SrLa2Se3 (P-3m1)

SrLa2Se3 was built from BaLa2Se3 (P-3m1) by replacing Ba by Sr.

r2SCAN: meta-GGA DFT (our DFT code), gave the structure
HSE06: hybrid DFT (our DFT code), relaxed for itself

Computing times, on virtual CPUs of a shared AMD EPYC server
Method | k-points | One run
r2SCAN (our DFT code) | 11×11×4 | 56 s on 1 CPU
MS0 (VASP) | 11×11×4 | not given
r2SCAN+SOC (our DFT code) | 11×11×4 | 70 s on 2 CPUs
HSE06 (our DFT code) | 9×9×3 | 45 s on 6 CPUs
One run is the wall time to compute the 6-atom cell from scratch, at fixed geometry with those k-points, plus any analysis of its bands, orbitals and charges, which differs between methods.

The plasma energy is the unscreened one, from the bands' slopes on the Fermi surface, which was sampled on a fine grid of its own, and not on the k-mesh. It is not the plasmon's energy, which is shifted by transitions between bands. Among metals that have been measured, Drude fits to optical data mostly come within 10% of such values for simple and noble metals. They are up to about 40% lower for transition metals and their compounds, and lower still for strongly correlated ones. The mean over directions is a root mean square, and can be far from the value in any one direction: here the values in the basal plane and along c differ by a factor of up to 2.4. The resistivity is only the part that phonons cause in a perfect, ordered crystal, by the Boltzmann equation with harmonic phonons and no thermal expansion. In tests, half of 74 compounds measured 1.1 to 2 times r2SCAN's value, or 1.2 to 2.1 times PBEsol's, in part from their defects. A quarter measured more, carbides often several times as much, and a few about a third less than was computed. The mean over directions is the inverse of the mean conductivity, and is near a polycrystal's value. HSE06 tends to make a metal's bands too wide and its moments too large, so a GGA is often nearer to measurement.

data_SrLa2Se3
_symmetry_space_group_name_H-M 'P-3m1'
_symmetry_Int_Tables_number 164
_cell_length_a 4.349
_cell_length_b 4.349
_cell_length_c 10.699
_cell_angle_alpha 90
_cell_angle_beta 90
_cell_angle_gamma 120
loop_
_atom_site_label
_atom_site_fract_x
_atom_site_fract_y
_atom_site_fract_z
Se1 0 0 0.5
Se2 0.6667 0.3333 0.1707
Sr1 0 0 0
La1 0.3333 0.6667 0.3441

At 0 K, r2SCAN finds no imaginary vibration in a supercell of 192 atoms.

Formation energy (eV/atom): r2SCAN gives −2.282, HSE06 gives −2.211
Volume per atom (Å³): r2SCAN gives 29.21, HSE06 gives 28.95
Resistivity from phonons at 300 K (mean over directions), in μΩ cm: r2SCAN gives 55.0
Drude plasma energy (mean over directions), in eV: r2SCAN gives 2.79

It has no band gap in r2SCAN. It has none in HSE06 either. PBEsol in our DFT code disagrees on the resistivity from phonons at 300 K (mean over directions), giving 36.4 μΩ cm.